Relaxed structures: Lu2Au2Sn

Films of Lu2Au2Sn were cut with (100) or (101) faces. Each has the bulk's composition, and bare surfaces. The in-plane lattice was held at the bulk's, and all atoms relaxed.

Lu2Au2Sn (P42/mnm), relaxed in PBEsol:
{"group": "P4_2/mnm", "cell": {"a": 7.702, "c": 7.246}, "sites": [["Au", "8j", 0.1285, 0.8715, 0.2146], ["Lu", "4f", 0.1873, 0.1873, 0], ["Lu", "4g", 0.1525, 0.1525, 0.5], ["Sn", "4d", 0, 0.5, 0.25]]}

The (100) surface of Lu2Au2Sn (P42/mnm), 11.6 Å film, relaxed in r2SCAN:
30
Lattice="7.7502 0 0 0 7.3334 0 0 0 23.6115" pbc="T T F"
Au 4.77 1.719 6.818
Lu 2.375 3.667 6.76
Au 4.77 5.614 6.818
Lu 2.363 0 7.001
Sn 7.635 1.811 7.712
Sn 7.635 5.523 7.712
Au 2.907 2.084 9.013
Au 2.907 5.25 9.013
Lu 5.078 0 9.135
Lu 5.406 3.667 9.065
Lu 1.393 0 10.432
Lu 1.222 3.667 10.643
Au 6.76 1.678 10.754
Au 6.76 5.656 10.754
Sn 3.875 1.792 11.806
Sn 3.875 5.541 11.806
Au 0.99 1.678 12.857
Au 0.99 5.656 12.857
Lu 6.528 3.667 12.969
Lu 6.357 0 13.179
Lu 2.672 0 14.476
Lu 2.345 3.667 14.546
Au 4.843 2.084 14.598
Au 4.843 5.25 14.598
Sn 0.116 1.811 15.9
Sn 0.116 5.523 15.9
Lu 5.387 0 16.61
Au 2.98 1.719 16.793
Au 2.98 5.614 16.793
Lu 5.376 3.667 16.851

The (100) surface of Lu2Au2Sn (P42/mnm), 11.6 Å film, relaxed in PBEsol:
30
Lattice="7.7035 0 0 0 7.2445 0 0 0 23.6115" pbc="T T F"
Lu 2.487 3.622 6.701
Au 4.809 1.634 6.895
Au 4.809 5.611 6.895
Lu 2.375 0 7.021
Sn 7.629 1.802 7.782
Sn 7.629 5.442 7.782
Au 2.882 2.091 9
Au 2.882 5.153 9
Lu 5.381 3.622 9.096
Lu 4.961 0 9.241
Lu 1.426 0 10.44
Lu 1.201 3.622 10.662
Au 6.733 1.624 10.756
Au 6.733 5.621 10.756
Sn 3.852 1.881 11.806
Sn 3.852 5.363 11.806
Au 0.97 1.624 12.856
Lu 6.503 3.622 12.95
Au 0.97 5.621 12.856
Lu 6.278 0 13.171
Lu 2.742 0 14.371
Lu 2.322 3.622 14.515
Au 4.822 2.091 14.611
Au 4.822 5.153 14.611
Sn 0.075 1.802 15.829
Sn 0.075 5.442 15.829
Lu 5.328 0 16.591
Au 2.894 1.634 16.716
Au 2.894 5.611 16.716
Lu 5.217 3.622 16.911

The (101) surface of Lu2Au2Sn (P42/mnm), 10.5 Å film, relaxed in r2SCAN:
40
Lattice="7.7502 0 0 0 10.6696 0 0 0 21.9416" pbc="T T F"
Au 4.894 0.821 6.376
Au 6.731 6.156 6.376
Lu 5.153 3.851 6.805
Lu 6.472 9.186 6.805
Sn 7.725 1.596 6.988
Sn 3.9 6.931 6.988
Au 2.751 2.318 7.358
Au 1.124 7.653 7.358
Lu 1.406 4.773 7.478
Lu 2.469 10.108 7.478
Au 6.766 3.531 9.097
Au 4.859 8.866 9.097
Lu 4.97 1.258 9.182
Lu 6.655 6.593 9.182
Sn 3.921 4.473 9.703
Sn 7.704 9.808 9.703
Lu 1.427 2.164 10.008
Lu 2.448 7.499 10.008
Au 1.017 5.008 10.454
Au 2.858 10.343 10.454
Au 6.733 1.365 11.487
Au 4.893 6.7 11.487
Lu 6.323 4.209 11.934
Lu 5.303 9.544 11.934
Sn 3.829 1.9 12.238
Sn 0.046 7.235 12.238
Au 0.984 2.842 12.845
Lu 2.78 5.115 12.76
Au 2.891 8.177 12.845
Lu 1.095 10.45 12.76
Lu 6.344 1.601 14.463
Lu 5.281 6.935 14.463
Au 4.999 4.055 14.583
Au 6.626 9.39 14.583
Sn 0.025 4.777 14.953
Sn 3.85 10.112 14.953
Lu 2.597 2.522 15.137
Lu 1.278 7.857 15.137
Au 1.019 0.217 15.565
Au 2.856 5.552 15.565

The (101) surface of Lu2Au2Sn (P42/mnm), 10.5 Å film, relaxed in PBEsol (doubtful: this method may have relaxed the cell to another structure than the given one):
40
Lattice="7.7035 0 0 0 10.5748 0 0 0 21.9416" pbc="T T F"
Au 4.898 0.676 6.594
Au 6.657 5.963 6.594
Lu 4.918 3.69 6.699
Lu 6.637 8.977 6.699
Sn 7.7 1.421 7.133
Sn 3.855 6.708 7.133
Lu 1.436 4.627 7.4
Lu 2.415 9.915 7.4
Au 2.765 2.142 7.721
Au 1.086 7.429 7.721
Au 6.751 3.72 8.807
Au 4.804 9.007 8.807
Lu 5.13 1.408 9.328
Lu 6.425 6.696 9.328
Sn 3.869 4.49 9.64
Sn 7.686 9.777 9.64
Lu 1.303 2.306 10.197
Au 0.999 5.191 10.203
Lu 2.549 7.593 10.197
Au 2.853 10.479 10.203
Au 6.705 1.125 11.739
Lu 6.4 4.011 11.745
Au 4.85 6.413 11.739
Lu 5.155 9.298 11.745
Sn 3.835 1.827 12.302
Sn 0.017 7.114 12.302
Lu 2.574 4.908 12.614
Lu 1.278 10.196 12.614
Au 0.952 2.597 13.134
Au 2.899 7.884 13.134
Au 4.938 4.175 14.221
Au 6.617 9.462 14.221
Lu 6.267 1.689 14.542
Lu 5.288 6.977 14.542
Sn 0.004 4.896 14.808
Sn 3.848 10.184 14.808
Lu 2.785 2.627 15.242
Lu 1.066 7.914 15.242
Au 1.046 0.354 15.347
Au 2.806 5.641 15.347
